Relaxed structures: CSi2

The amount of As in CSi2 was varied, by putting it in place of one Si atom (next to 1 C) in cells of 36, 24 and 12 atoms. In each cell the atoms and the lattice relaxed.

As substituting for Si (next to 1 C) in CSi2 (C2/m), 4.17% As, relaxed in PBE (VASP):
36
Lattice="-3.566 -4.9109 -4.3588 -3.566 4.9109 -4.3588 4.1768 0 -8.8015" pbc="T T T"
Si -2.99 0 -15.841
As -1.771 0 -13.774
C 0.989 -3.274 -12.462
Si -2.747 -1.715 -12.492
C 0.999 0 -12.473
Si -2.747 1.715 -12.492
C 0.989 3.274 -12.462
Si 0.673 -1.634 -11.418
Si -4.986 0 -11.391
Si 0.673 1.634 -11.418
Si -1.525 -1.631 -10.495
Si -1.525 1.631 -10.495
C -1.854 -3.268 -9.45
C -1.858 0 -9.453
C -1.854 3.268 -9.45
Si 1.866 -1.617 -9.413
Si -3.794 0 -9.382
Si 1.866 1.617 -9.413
C -1.106 -3.271 -8.076
Si -4.816 -1.635 -8.086
C -1.114 0 -8.075
Si 0.83 0 -8.135
Si -4.816 1.635 -8.086
C -1.106 3.271 -8.076
Si -1.425 -1.633 -7.029
Si -1.425 1.633 -7.029
Si -3.595 -1.649 -6.093
Si 2.006 0 -6.132
Si -3.595 1.649 -6.093
C -3.842 0 -5.066
C -3.934 -3.276 -5.043
Si -0.226 -1.644 -5.022
Si -0.226 1.644 -5.022
C -3.934 3.276 -5.043
Si -1.239 0 -3.732
Si -0.038 0 -1.73

As substituting for Si (next to 1 C) in CSi2 (C2/m), 6.25% As, relaxed in PBE (VASP):
24
Lattice="-2.1002 -3.279 4.4062 2.1002 -3.279 -4.4062 9.2306 3.279 4.3023" pbc="T T T"
Si 2.06 -3.279 -2.708
Si 5.652 -1.619 -1.804
As 3.292 -3.279 -0.639
Si 2.283 -4.994 0.641
C 6.087 -3.279 0.608
Si 2.283 -1.564 0.641
C 6.04 0 0.629
Si 7.979 0 0.575
C 0.35 -4.921 0.707
C 0.35 -1.637 0.707
Si 0.043 -3.279 1.748
Si 5.733 -1.648 1.663
Si 3.551 -1.66 2.602
Si 9.15 0 2.595
C 8.844 -1.646 3.628
C 3.335 0 3.617
C 8.844 1.646 3.628
Si 1.243 -3.279 3.741
C 3.194 -3.279 3.658
Si 6.91 -1.653 3.684
Si 6.91 1.653 3.684
Si 5.917 0 4.965
Si 3.633 -1.631 6.069
Si 7.087 0 6.989

As substituting for Si (next to 1 C) in CSi2 (C2/m), 12.5% As, relaxed in PBE (VASP):
12
Lattice="-2.1107 3.2966 4.3881 -2.1306 -3.3183 4.3947 5.6981 -1.6363 -0.0586" pbc="T T T"
Si -0.021 -0.008 1.674
Si 3.547 -1.664 2.619
C 3.34 0.019 3.608
Si 1.232 -3.306 3.731
C 3.185 -3.302 3.654
As 1.192 -0.02 3.754
Si 0.164 -1.732 5.024
Si 0.217 1.718 5.018
C -1.773 -1.668 5.095
C -1.713 1.648 5.067
Si -2.067 0 6.114
Si 1.438 -1.634 6.987
